Tetragonal MgPbTi2O6 from first principles

This crystal was derived from PbTiO3 (P4mm) by replacing 50% of the Pb by Ge in an ordered pattern, then replacing Ge by Mg.

How was it computed?
We optimised the atoms and lattice with plane-wave PBE in VASP, keeping the symmetry. We then ran the hybrid PBE0 (VASP) on the result. For comparison we relaxed it with PBE+U (Quantum ESPRESSO; U = 2.5 eV on Ti 3d with ortho-atomic projectors).

Computing times, on virtual CPUs of a shared server
Method | k-points | One run
PBE (VASP) | 5×5×5 | not given
PBE+U (Quantum ESPRESSO) | 5×5×5 | 1.8 min on 2 CPUs
r2SCAN (GPAW) | 5×5×5 | not given
PBE0 (VASP) | 3×3×3 | not given
One run is the wall time to compute the 10-atom cell from scratch, at fixed geometry with those k-points, plus any analysis of its bands, orbitals and charges, which differs between methods.

A machine-learned potential finds that this structure, once disturbed, distorts and gains at least 52 meV per atom. The PBE0 k-mesh misses a band edge, which was reached by a step of 0.37 eV along the PBE bands. Spin-orbit coupling is left out of the properties listed below, though the crystal holds Pb. In PBE, the valence edge lies off the points of symmetry and was only roughly located, which at times puts the hole mass 10% or more off.

Where are the atoms?
{"space_group": "I4mm (No. 107)", "abc_angstrom": [5.369, 5.369, 9.532], "angles": [90, 90, 90], "sites": [["O", "8c", 0.2453, 0.2453, 0.2334], ["O", "4b", 0, 0.5, 0.4758], ["Ti", "4b", 0, 0.5, 0.2943], ["Mg", "2a", 0, 0, 0.1511], ["Pb", "2a", 0, 0, 0.5653]]}

What is known of its stability?
At 0 K, PBE finds it unstable, with imaginary vibration at the zone centre (down to 52i cm⁻¹).

What does the calculation predict?
Band gap (eV): PBE gives 2.23, PBE0 gives 4.35, PBE+U gives 2.67
Formation energy (eV/atom): PBE gives −2.558
Volume per atom (Å³): PBE gives 13.74, PBE+U gives 13.80
Harmonic-mean hole mass (m_e): PBE gives 0.85, PBE+U gives 0.85
Long-wavelength refractive index: PBE gives 2.23
Highest TO phonon at Γ (cm⁻¹): PBE gives 826

In PBE the gap is indirect; the valence edge is mainly O p and Pb s; the conduction edge is mainly Ti d.